Relaxed structures: GeSb2S4

In GeSb2S4, one Ge atom in 4 was replaced by Li, B or Ga. All runs used one cell of 28 atoms, in which the atoms and the lattice relaxed.

Li substituting for Ge in GeSb2S4 (R3m), 1 in 4, relaxed in rev-vdW-DF2 (VASP):
{"group": "R3m", "cell": {"a": 7.704, "c": 37.514}, "sites": [["Ge", "9b", 0.1728, 0.3457, 0.3991], ["Li", "3a", 0, 0, 0.06], ["S", "3a", 0, 0, 0.2118], ["S", "3a", 0, 0, 0.3686], ["S", "3a", 0, 0, 0.634], ["S", "3a", 0, 0, 0.7895], ["S", "9b", 0.0033, 0.5017, 0.6357], ["S", "9b", 0.0066, 0.5033, 0.2128], ["S", "9b", 0.0072, 0.5036, 0.7909], ["S", "9b", 0.0117, 0.5058, 0.3703], ["Sb", "3a", 0, 0, 0.5015], ["Sb", "3a", 0, 0, 0.9321], ["Sb", "9b", 0.1676, 0.3352, 0.2621], ["Sb", "9b", 0.1686, 0.3371, 0.8299]]}

B substituting for Ge in GeSb2S4 (R3m), 1 in 4, relaxed in rev-vdW-DF2 (VASP):
28
Lattice="7.7473 -0.0009 0.0008 -3.8728 -6.9111 -0.0403 -3.8755 2.2183 -12.3654" pbc="T T T"
Sb -0.054 -4.647 -12.387
Sb -1.902 -1.193 -12.369
S -5.87 -3.474 -10.753
S -1.893 -3.494 -10.733
S -0.055 -0.157 -10.745
S -3.87 -0.043 -10.646
Sb -0.03 -2.35 -8.901
Sb -3.892 -2.315 -8.806
Sb -1.975 1.112 -8.834
Sb 1.916 1.114 -8.772
S -0.023 -4.689 -7.463
S -1.987 -1.177 -7.456
S -3.88 -4.638 -7.414
S 1.943 -1.153 -7.441
S -1.585 -3.289 -4.661
S 1.577 -3.243 -4.655
S -0.029 -0.523 -4.655
S 3.862 -0.023 -4.69
B -0.015 -2.351 -4.561
Ge 2.028 -6.237 -3.59
Ge -1.655 -5.514 -3.581
Ge 3.488 -2.164 -3.539
S -0.095 -4.729 -1.662
S 2.003 -1.169 -1.6
S 5.768 -1.05 -1.623
S 3.869 -4.6 -1.496
Sb 3.853 -0.013 -0.171
Sb -1.943 -3.538 -0.111

Ga substituting for Ge in GeSb2S4 (R3m), 1 in 4, relaxed in rev-vdW-DF2 (VASP):
{"group": "R3m", "cell": {"a": 7.768, "c": 37.948}, "sites": [["Ga", "3a", 0, 0, 0.9531], ["Ge", "9b", 0.1734, 0.3469, 0.261], ["S", "3a", 0, 0, 0.2072], ["S", "3a", 0, 0, 0.367], ["S", "3a", 0, 0, 0.6272], ["S", "3a", 0, 0, 0.7876], ["S", "9b", 0.0003, 0.5001, 0.3678], ["S", "9b", 0.0003, 0.5002, 0.6276], ["S", "9b", 0.002, 0.501, 0.209], ["S", "9b", 0.0021, 0.501, 0.7889], ["Sb", "3a", 0, 0, 0.0731], ["Sb", "3a", 0, 0, 0.5027], ["Sb", "9b", 0.0001, 0.5, 0.0718], ["Sb", "9b", 0.1668, 0.3336, 0.8347]]}
